Relaxed structures: TiSi2O6

A uniaxial stress strained TiSi2O6 along [010]. Positive strain is tensile. Indices refer to the conventional cell of the ordered crystal (C2). The atoms and the rest of the lattice relaxed, so that the only stress is the imposed one.

TiSi2O6 (C2), relaxed in LAK (VASP):
{"group": "C2", "cell": {"a": 9.293, "b": 4.888, "c": 5.629, "beta": 90.73}, "sites": [["O", "4c", 0.0872, 0.6716, 0.7217], ["O", "4c", 0.1356, 0.2465, 0.353], ["O", "4c", 0.2232, 0.0844, 0.9288], ["Si", "4c", 0.2374, 0.7705, 0.841], ["Ti", "2b", 0, 0.454, 0.5]]}

TiSi2O6 (C2), -2% uniaxial strain along [010], relaxed in r2SCAN (VASP):
{"group": "C2", "cell": {"a": 9.347, "b": 4.814, "c": 5.628, "beta": 91.25}, "sites": [["O", "4c", 0.0913, 0.6688, 0.7153], ["O", "4c", 0.1316, 0.2428, 0.3478], ["O", "4c", 0.224, 0.0921, 0.9224], ["Si", "4c", 0.2396, 0.7715, 0.8395], ["Ti", "2b", 0, 0.4496, 0.5]]}

TiSi2O6 (C2), -2% uniaxial strain along [010], relaxed in PBEsol (VASP):
{"group": "C2", "cell": {"a": 9.417, "b": 4.867, "c": 5.674, "beta": 91.59}, "sites": [["O", "4c", 0.0972, 0.6684, 0.7061], ["O", "4c", 0.1256, 0.2484, 0.3404], ["O", "4c", 0.2236, 0.0869, 0.9246], ["Si", "4c", 0.2428, 0.7698, 0.8396], ["Ti", "2b", 0, 0.4529, 0.5]]}

TiSi2O6 (C2), -2% uniaxial strain along [010], relaxed in LAK (VASP):
{"group": "C2", "cell": {"a": 9.328, "b": 4.788, "c": 5.623, "beta": 91.06}, "sites": [["O", "4c", 0.088, 0.6704, 0.7204], ["O", "4c", 0.135, 0.2379, 0.3507], ["O", "4c", 0.2249, 0.0956, 0.9208], ["Si", "4c", 0.2377, 0.7726, 0.8398], ["Ti", "2b", 0, 0.447, 0.5]]}

TiSi2O6 (C2), -1% uniaxial strain along [010], relaxed in r2SCAN (VASP):
{"group": "C2", "cell": {"a": 9.334, "b": 4.863, "c": 5.632, "beta": 91.16}, "sites": [["O", "4c", 0.0912, 0.6694, 0.7154], ["O", "4c", 0.1317, 0.2472, 0.3483], ["O", "4c", 0.2232, 0.0866, 0.9263], ["Si", "4c", 0.2396, 0.7706, 0.8401], ["Ti", "2b", 0, 0.4525, 0.5]]}

TiSi2O6 (C2), -1% uniaxial strain along [010], relaxed in PBEsol (VASP):
{"group": "C2", "cell": {"a": 9.408, "b": 4.917, "c": 5.68, "beta": 91.49}, "sites": [["O", "4c", 0.0975, 0.6693, 0.7056], ["O", "4c", 0.1254, 0.2529, 0.3405], ["O", "4c", 0.2228, 0.081, 0.9289], ["Si", "4c", 0.243, 0.7688, 0.8401], ["Ti", "2b", 0, 0.4562, 0.5]]}

TiSi2O6 (C2), -1% uniaxial strain along [010], relaxed in LAK (VASP):
{"group": "C2", "cell": {"a": 9.312, "b": 4.837, "c": 5.63, "beta": 90.75}, "sites": [["O", "4c", 0.0877, 0.6711, 0.7212], ["O", "4c", 0.1351, 0.2424, 0.3522], ["O", "4c", 0.2241, 0.0894, 0.9252], ["Si", "4c", 0.2376, 0.7711, 0.8404], ["Ti", "2b", 0, 0.452, 0.5]]}

TiSi2O6 (C2), +1% uniaxial strain along [010], relaxed in r2SCAN (VASP):
{"group": "C2", "cell": {"a": 9.303, "b": 4.962, "c": 5.643, "beta": 90.87}, "sites": [["O", "4c", 0.0906, 0.6713, 0.7156], ["O", "4c", 0.1321, 0.2562, 0.3499], ["O", "4c", 0.2216, 0.0746, 0.9355], ["Si", "4c", 0.2393, 0.7683, 0.8411], ["Ti", "2b", 0, 0.4592, 0.5]]}

TiSi2O6 (C2), +1% uniaxial strain along [010], relaxed in PBEsol (VASP):
{"group": "C2", "cell": {"a": 9.392, "b": 5.016, "c": 5.698, "beta": 91.2}, "sites": [["O", "4c", 0.0981, 0.6719, 0.7041], ["O", "4c", 0.1248, 0.2627, 0.3404], ["O", "4c", 0.2213, 0.0675, 0.9394], ["Si", "4c", 0.2432, 0.766, 0.841], ["Ti", "2b", 0, 0.4636, 0.5]]}

TiSi2O6 (C2), +1% uniaxial strain along [010], relaxed in LAK (VASP):
{"group": "C2", "cell": {"a": 9.277, "b": 4.935, "c": 5.63, "beta": 90.61}, "sites": [["O", "4c", 0.0866, 0.6724, 0.7222], ["O", "4c", 0.136, 0.2507, 0.3541], ["O", "4c", 0.2225, 0.0791, 0.9328], ["Si", "4c", 0.2371, 0.7695, 0.8416], ["Ti", "2b", 0, 0.4569, 0.5]]}

TiSi2O6 (C2), +2% uniaxial strain along [010], relaxed in r2SCAN (VASP):
{"group": "C2", "cell": {"a": 9.296, "b": 5.011, "c": 5.648, "beta": 90.73}, "sites": [["O", "4c", 0.0906, 0.6726, 0.7153], ["O", "4c", 0.1321, 0.2607, 0.3502], ["O", "4c", 0.2211, 0.0685, 0.9404], ["Si", "4c", 0.2393, 0.767, 0.8416], ["Ti", "2b", 0, 0.4626, 0.5]]}

TiSi2O6 (C2), +2% uniaxial strain along [010], relaxed in PBEsol (VASP):
{"group": "C2", "cell": {"a": 9.388, "b": 5.066, "c": 5.705, "beta": 91.06}, "sites": [["O", "4c", 0.0986, 0.6736, 0.703], ["O", "4c", 0.1242, 0.2676, 0.3398], ["O", "4c", 0.2207, 0.0606, 0.945], ["Si", "4c", 0.2435, 0.7645, 0.8414], ["Ti", "2b", 0, 0.4674, 0.5]]}

TiSi2O6 (C2), +2% uniaxial strain along [010], relaxed in LAK (VASP):
{"group": "C2", "cell": {"a": 9.24, "b": 4.984, "c": 5.625, "beta": 90.58}, "sites": [["O", "4c", 0.0849, 0.6727, 0.7237], ["O", "4c", 0.1374, 0.255, 0.3557], ["O", "4c", 0.2212, 0.0743, 0.9369], ["Si", "4c", 0.2363, 0.769, 0.8424], ["Ti", "2b", 0, 0.4583, 0.5]]}

TiSi2O6 (C2), +2% uniaxial strain along [010], other dimensions held, relaxed in r2SCAN (VASP):
{"group": "C2", "cell": {"a": 9.323, "b": 5.011, "c": 5.638, "beta": 91.05}, "sites": [["O", "4c", 0.0921, 0.6722, 0.7133], ["O", "4c", 0.1308, 0.2603, 0.3479], ["O", "4c", 0.2213, 0.0695, 0.9388], ["Si", "4c", 0.2402, 0.7674, 0.8415], ["Ti", "2b", 0, 0.4613, 0.5]]}

TiSi2O6 (C2), +2% uniaxial strain along [010], other dimensions held, relaxed in PBEsol (VASP):
{"group": "C2", "cell": {"a": 9.399, "b": 5.066, "c": 5.688, "beta": 91.35}, "sites": [["O", "4c", 0.0991, 0.6731, 0.7023], ["O", "4c", 0.1238, 0.2668, 0.3388], ["O", "4c", 0.2208, 0.062, 0.9432], ["Si", "4c", 0.2439, 0.7651, 0.8414], ["Ti", "2b", 0, 0.4658, 0.5]]}

TiSi2O6 (C2), +2% uniaxial strain along [010], other dimensions held, relaxed in LAK (VASP):
{"group": "C2", "cell": {"a": 9.298, "b": 4.984, "c": 5.629, "beta": 90.77}, "sites": [["O", "4c", 0.088, 0.673, 0.7201], ["O", "4c", 0.1351, 0.2551, 0.3524], ["O", "4c", 0.222, 0.0739, 0.9363], ["Si", "4c", 0.2378, 0.7687, 0.842], ["Ti", "2b", 0, 0.4586, 0.5]]}
